Relaxed structures: CoPt4

In CoPt4, the spins of the Co atoms were started parallel, alternating in sign from one plane of Co to the next, or absent. Indices refer to the conventional cell of the ordered crystal (I4/mmm). On the cubic axes of the simpler crystal in which Co and Pt aren't told apart, (001) is of the type {100}, (110) is of the type {100} and (101) is of the type {551}. The atoms, the lattice and the sizes of the moments relaxed in each state.

CoPt4 (I4/mmm), spins ferromagnetic, relaxed in PBEsol (VASP):
{"group": "I4/mmm", "cell": {"a": 2.721, "c": 19.167}, "sites": [["Co", "2a", 0, 0, 0], ["Pt", "4e", 0, 0, 0.1974], ["Pt", "4e", 0, 0, 0.4088]]}

CoPt4 (I4/mmm), spins alternating (001) planes, relaxed in PBEsol (VASP):
{"group": "I4/mmm", "cell": {"a": 2.718, "c": 19.2}, "sites": [["Co", "2a", 0, 0, 0], ["Pt", "4e", 0, 0, 0.1974], ["Pt", "4e", 0, 0, 0.4088]]}

CoPt4 (started in I4/mmm), spins alternating (110) planes, relaxed in PBEsol (VASP):
{"group": "Fmmm", "cell": {"a": 3.84, "b": 3.856, "c": 19.108}, "sites": [["Co", "4a", 0, 0, 0], ["Pt", "8i", 0, 0, 0.1973], ["Pt", "8i", 0, 0, 0.4094]]}

CoPt4 (started in I4/mmm), spins alternating (101) planes, relaxed in PBEsol (VASP):
{"group": "C2/m", "cell": {"a": 19.361, "b": 2.719, "c": 2.717, "beta": 97.92}, "sites": [["Co", "2a", 0, 0, 0], ["Pt", "4i", 0.091, 0.5, 0.5897], ["Pt", "4i", 0.1973, 0, 0.1966]]}

CoPt4 (I4/mmm), no spin, relaxed in PBEsol (VASP):
{"group": "I4/mmm", "cell": {"a": 2.725, "c": 18.882}, "sites": [["Co", "2a", 0, 0, 0], ["Pt", "4e", 0, 0, 0.1966], ["Pt", "4e", 0, 0, 0.4106]]}
